Relaxed structures: SrCaSi

One point defect at a time was put into SrCaSi: Si vacancy; Sr vacancy; Ca-on-Sr antisite. The perfect cell has 24 atoms. Its lattice was held, and the atoms relaxed.

SrCaSi (F-43m), relaxed in SOGGA (VASP):
{"group": "F-43m", "cell": {"a": 7.318}, "sites": [["Ca", "4b", 0, 0, 0.5], ["Si", "4d", 0.25, 0.25, 0.75], ["Sr", "4a", 0, 0, 0]]}

A neutral Si vacancy in SrCaSi (F-43m), 24-atom cell, spin-polarized, relaxed in r2SCAN (VASP):
{"group": "F-43m", "cell": {"a": 14.815}, "sites": [["Ca", "16e", 0.1049, 0.1049, 0.8951], ["Ca", "16e", 0.1198, 0.1198, 0.3802], ["Si", "4c", 0.25, 0.25, 0.25], ["Si", "24f", 0, 0, 0.2521], ["Sr", "16e", 0.1312, 0.1312, 0.6312], ["Sr", "16e", 0.1317, 0.1317, 0.1317]]}

A neutral Si vacancy in SrCaSi (F-43m), 24-atom cell, spin-polarized, relaxed in PBEsol (Quantum ESPRESSO):
{"group": "F-43m", "cell": {"a": 14.643}, "sites": [["Ca", "16e", 0.1064, 0.1064, 0.8936], ["Ca", "16e", 0.1193, 0.1193, 0.3807], ["Si", "4c", 0.25, 0.25, 0.25], ["Si", "24f", 0, 0, 0.2511], ["Sr", "16e", 0.132, 0.132, 0.132], ["Sr", "16e", 0.1323, 0.1323, 0.6323]]}

A neutral Si vacancy in SrCaSi (F-43m), 24-atom cell, spin-polarized, relaxed in SOGGA (VASP):
{"group": "F-43m", "cell": {"a": 14.635}, "sites": [["Ca", "16e", 0.1062, 0.1062, 0.8938], ["Ca", "16e", 0.1192, 0.1192, 0.3808], ["Si", "4c", 0.25, 0.25, 0.25], ["Si", "24f", 0, 0, 0.2513], ["Sr", "16e", 0.132, 0.132, 0.132], ["Sr", "16e", 0.1323, 0.1323, 0.6323]]}

A neutral Sr vacancy in SrCaSi (F-43m), 24-atom cell, spin-polarized, relaxed in r2SCAN (VASP):
{"group": "F-43m", "cell": {"a": 14.815}, "sites": [["Ca", "4c", 0.25, 0.25, 0.25], ["Ca", "4d", 0.25, 0.25, 0.75], ["Ca", "24f", 0, 0, 0.2361], ["Si", "16e", 0.1259, 0.1259, 0.6259], ["Si", "16e", 0.1284, 0.1284, 0.1284], ["Sr", "4b", 0, 0, 0.5], ["Sr", "24g", 0.0027, 0.25, 0.75]]}

A neutral Sr vacancy in SrCaSi (F-43m), 24-atom cell, spin-polarized, relaxed in PBEsol (Quantum ESPRESSO):
{"group": "F-43m", "cell": {"a": 14.643}, "sites": [["Ca", "4c", 0.25, 0.25, 0.25], ["Ca", "4d", 0.25, 0.25, 0.75], ["Ca", "24f", 0, 0, 0.2305], ["Si", "16e", 0.1262, 0.1262, 0.6262], ["Si", "16e", 0.1286, 0.1286, 0.1286], ["Sr", "4b", 0, 0, 0.5], ["Sr", "24g", 0.0004, 0.25, 0.75]]}

A neutral Sr vacancy in SrCaSi (F-43m), 24-atom cell, spin-polarized, relaxed in SOGGA (VASP):
{"group": "F-43m", "cell": {"a": 14.635}, "sites": [["Ca", "4c", 0.25, 0.25, 0.25], ["Ca", "4d", 0.25, 0.25, 0.75], ["Ca", "24f", 0, 0, 0.2308], ["Si", "16e", 0.1261, 0.1261, 0.6261], ["Si", "16e", 0.1286, 0.1286, 0.1286], ["Sr", "4b", 0, 0, 0.5], ["Sr", "24g", 0.0004, 0.25, 0.75]]}

A neutral Ca-on-Sr antisite in SrCaSi (F-43m), 24-atom cell, relaxed in r2SCAN (VASP):
{"group": "F-43m", "cell": {"a": 14.815}, "sites": [["Ca", "4a", 0, 0, 0], ["Ca", "4c", 0.25, 0.25, 0.25], ["Ca", "4d", 0.25, 0.25, 0.75], ["Ca", "24f", 0, 0, 0.2478], ["Si", "16e", 0.123, 0.123, 0.123], ["Si", "16e", 0.1251, 0.1251, 0.6251], ["Sr", "4b", 0, 0, 0.5], ["Sr", "24g", 0.0008, 0.25, 0.75]]}

A neutral Ca-on-Sr antisite in SrCaSi (F-43m), 24-atom cell, relaxed in PBEsol (Quantum ESPRESSO):
{"group": "F-43m", "cell": {"a": 14.643}, "sites": [["Ca", "4a", 0, 0, 0], ["Ca", "4c", 0.25, 0.25, 0.25], ["Ca", "4d", 0.25, 0.25, 0.75], ["Ca", "24f", 0, 0, 0.2479], ["Si", "16e", 0.123, 0.123, 0.123], ["Si", "16e", 0.125, 0.125, 0.625], ["Sr", "4b", 0, 0, 0.5], ["Sr", "24g", 0.0007, 0.25, 0.75]]}

A neutral Ca-on-Sr antisite in SrCaSi (F-43m), 24-atom cell, relaxed in SOGGA (VASP):
{"group": "F-43m", "cell": {"a": 14.635}, "sites": [["Ca", "4a", 0, 0, 0], ["Ca", "4c", 0.25, 0.25, 0.25], ["Ca", "4d", 0.25, 0.25, 0.75], ["Ca", "24f", 0, 0, 0.248], ["Si", "16e", 0.123, 0.123, 0.123], ["Si", "16e", 0.125, 0.125, 0.625], ["Sr", "4b", 0, 0, 0.5], ["Sr", "24g", 0.0006, 0.25, 0.75]]}
